Relaxed structures: TiPt3

In TiPt3, one Pt atom in 24 (site 1 of 2) was replaced by Pd or Au. All runs used one cell of 32 atoms, in which the atoms and the lattice relaxed.

TiPt3 (P63/mmc), relaxed in HSEsol:
{"group": "P6_3/mmc", "cell": {"a": 5.497, "c": 8.932}, "sites": [["Pt", "6g", 0, 0.5, 0], ["Pt", "6h", 0.1669, 0.3338, 0.75], ["Ti", "2a", 0, 0, 0], ["Ti", "2c", "1/3", "2/3", 0.25]]}

Pd substituting for Pt (site 1 of 2) in TiPt3 (P63/mmc), 1 in 24, relaxed in r2SCAN:
{"group": "C2/m", "cell": {"a": 9.608, "b": 5.55, "c": 18.072, "beta": 90.01}, "sites": [["Pd", "2b", 0, 0.5, 0], ["Pt", "2d", 0, 0.5, 0.5], ["Pt", "4e", 0.25, 0.25, 0], ["Pt", "4f", 0.25, 0.25, 0.5], ["Pt", "4i", 0.0002, 0.5, 0.75], ["Pt", "4i", 0.1668, 0, 0.3748], ["Pt", "4i", 0.1684, 0, 0.8757], ["Pt", "8j", 0.082, 0.25, 0.1247], ["Pt", "8j", 0.0833, 0.2501, 0.625], ["Pt", "8j", 0.2498, 0.2496, 0.7502], ["Ti", "2a", 0, 0, 0], ["Ti", "2c", 0, 0, 0.5], ["Ti", "4i", 0.0002, 0, 0.7503], ["Ti", "4i", 0.1665, 0.5, 0.3749], ["Ti", "4i", 0.1677, 0.5, 0.875]]}

Pd substituting for Pt (site 1 of 2) in TiPt3 (P63/mmc), 1 in 24, relaxed in PBEsol:
{"group": "C2/m", "cell": {"a": 9.555, "b": 5.519, "c": 17.973, "beta": 90.0}, "sites": [["Pd", "2b", 0, 0.5, 0], ["Pt", "2d", 0, 0.5, 0.5], ["Pt", "4e", 0.25, 0.25, 0], ["Pt", "4f", 0.25, 0.25, 0.5], ["Pt", "4i", 0.0002, 0.5, 0.7501], ["Pt", "4i", 0.1669, 0, 0.3748], ["Pt", "4i", 0.1683, 0, 0.8757], ["Pt", "8j", 0.0823, 0.2502, 0.1247], ["Pt", "8j", 0.0834, 0.2503, 0.625], ["Pt", "8j", 0.2499, 0.2497, 0.7502], ["Ti", "2a", 0, 0, 0], ["Ti", "2c", 0, 0, 0.5], ["Ti", "4i", 0.0002, 0, 0.7504], ["Ti", "4i", 0.1665, 0.5, 0.3749], ["Ti", "4i", 0.1675, 0.5, 0.8751]]}

Pd substituting for Pt (site 1 of 2) in TiPt3 (P63/mmc), 1 in 24, relaxed in HSE06:
{"group": "C2/m", "cell": {"a": 9.585, "b": 5.537, "c": 17.99, "beta": 90.03}, "sites": [["Pd", "2b", 0, 0.5, 0], ["Pt", "2d", 0, 0.5, 0.5], ["Pt", "4e", 0.25, 0.25, 0], ["Pt", "4f", 0.25, 0.25, 0.5], ["Pt", "4i", 0.0001, 0.5, 0.7501], ["Pt", "4i", 0.1669, 0, 0.3747], ["Pt", "4i", 0.1686, 0, 0.8758], ["Pt", "8j", 0.0821, 0.2499, 0.1248], ["Pt", "8j", 0.0833, 0.2502, 0.625], ["Pt", "8j", 0.2496, 0.2496, 0.7502], ["Ti", "2a", 0, 0, 0], ["Ti", "2c", 0, 0, 0.5], ["Ti", "4i", 0.0001, 0, 0.7503], ["Ti", "4i", 0.1665, 0.5, 0.3749], ["Ti", "4i", 0.1678, 0.5, 0.875]]}

Pd substituting for Pt (site 1 of 2) in TiPt3 (P63/mmc), 1 in 24, relaxed in HSEsol:
{"group": "C2/m", "cell": {"a": 9.515, "b": 5.496, "c": 17.859, "beta": 90.02}, "sites": [["Pd", "2b", 0, 0.5, 0], ["Pt", "2d", 0, 0.5, 0.5], ["Pt", "4e", 0.25, 0.25, 0], ["Pt", "4f", 0.25, 0.25, 0.5], ["Pt", "4i", 0.0001, 0.5, 0.7501], ["Pt", "4i", 0.167, 0, 0.3747], ["Pt", "4i", 0.1686, 0, 0.8757], ["Pt", "8j", 0.0822, 0.25, 0.1247], ["Pt", "8j", 0.0834, 0.2503, 0.625], ["Pt", "8j", 0.2497, 0.2497, 0.7502], ["Ti", "2a", 0, 0, 0], ["Ti", "2c", 0, 0, 0.5], ["Ti", "4i", 0.0001, 0, 0.7503], ["Ti", "4i", 0.1665, 0.5, 0.3749], ["Ti", "4i", 0.1676, 0.5, 0.875]]}

Au substituting for Pt (site 1 of 2) in TiPt3 (P63/mmc), 1 in 24, relaxed in r2SCAN:
{"group": "C2/m", "cell": {"a": 9.605, "b": 5.56, "c": 18.149, "beta": 90.2}, "sites": [["Au", "2b", 0, 0.5, 0], ["Pt", "2d", 0, 0.5, 0.5], ["Pt", "4e", 0.25, 0.25, 0], ["Pt", "4f", 0.25, 0.25, 0.5], ["Pt", "4i", 0.0012, 0.5, 0.7492], ["Pt", "4i", 0.1663, 0, 0.3751], ["Pt", "4i", 0.1694, 0, 0.8752], ["Pt", "8j", 0.0805, 0.2485, 0.1258], ["Pt", "8j", 0.0838, 0.2498, 0.6246], ["Pt", "8j", 0.2492, 0.2509, 0.2507], ["Ti", "2a", 0, 0, 0], ["Ti", "2c", 0, 0, 0.5], ["Ti", "4i", 0.0013, 0, 0.7494], ["Ti", "4i", 0.1656, 0.5, 0.376], ["Ti", "4i", 0.1725, 0.5, 0.8713]]}

Au substituting for Pt (site 1 of 2) in TiPt3 (P63/mmc), 1 in 24, relaxed in PBEsol:
{"group": "C2/m", "cell": {"a": 9.553, "b": 5.529, "c": 18.043, "beta": 90.17}, "sites": [["Au", "2b", 0, 0.5, 0], ["Pt", "2d", 0, 0.5, 0.5], ["Pt", "4e", 0.25, 0.25, 0], ["Pt", "4f", 0.25, 0.25, 0.5], ["Pt", "4i", 0.0011, 0.5, 0.7492], ["Pt", "4i", 0.1665, 0, 0.3751], ["Pt", "4i", 0.1693, 0, 0.8752], ["Pt", "8j", 0.0809, 0.2487, 0.1258], ["Pt", "8j", 0.0838, 0.25, 0.6246], ["Pt", "8j", 0.2493, 0.2508, 0.2506], ["Ti", "2a", 0, 0, 0], ["Ti", "2c", 0, 0, 0.5], ["Ti", "4i", 0.001, 0, 0.7494], ["Ti", "4i", 0.1658, 0.5, 0.3759], ["Ti", "4i", 0.1717, 0.5, 0.8717]]}

Au substituting for Pt (site 1 of 2) in TiPt3 (P63/mmc), 1 in 24, relaxed in HSE06:
{"group": "C2/m", "cell": {"a": 9.578, "b": 5.545, "c": 18.085, "beta": 90.26}, "sites": [["Au", "2b", 0, 0.5, 0], ["Pt", "2d", 0, 0.5, 0.5], ["Pt", "4e", 0.25, 0.25, 0], ["Pt", "4f", 0.25, 0.25, 0.5], ["Pt", "4i", 0.0016, 0.5, 0.749], ["Pt", "4i", 0.1662, 0, 0.3752], ["Pt", "4i", 0.1695, 0, 0.875], ["Pt", "8j", 0.0802, 0.2484, 0.1257], ["Pt", "8j", 0.084, 0.2499, 0.6245], ["Pt", "8j", 0.2486, 0.2508, 0.2509], ["Ti", "2a", 0, 0, 0], ["Ti", "2c", 0, 0, 0.5], ["Ti", "4i", 0.0018, 0, 0.7497], ["Ti", "4i", 0.1653, 0.5, 0.3763], ["Ti", "4i", 0.1734, 0.5, 0.8707]]}

Au substituting for Pt (site 1 of 2) in TiPt3 (P63/mmc), 1 in 24, relaxed in HSEsol:
{"group": "C2/m", "cell": {"a": 9.509, "b": 5.504, "c": 17.948, "beta": 90.25}, "sites": [["Au", "2b", 0, 0.5, 0], ["Pt", "2d", 0, 0.5, 0.5], ["Pt", "4e", 0.25, 0.25, 0], ["Pt", "4f", 0.25, 0.25, 0.5], ["Pt", "4i", 0.0015, 0.5, 0.749], ["Pt", "4i", 0.1664, 0, 0.3752], ["Pt", "4i", 0.1695, 0, 0.875], ["Pt", "8j", 0.0804, 0.2486, 0.1257], ["Pt", "8j", 0.084, 0.25, 0.6246], ["Pt", "8j", 0.2487, 0.2507, 0.2508], ["Ti", "2a", 0, 0, 0], ["Ti", "2c", 0, 0, 0.5], ["Ti", "4i", 0.0017, 0, 0.7496], ["Ti", "4i", 0.1654, 0.5, 0.3762], ["Ti", "4i", 0.1729, 0.5, 0.871]]}
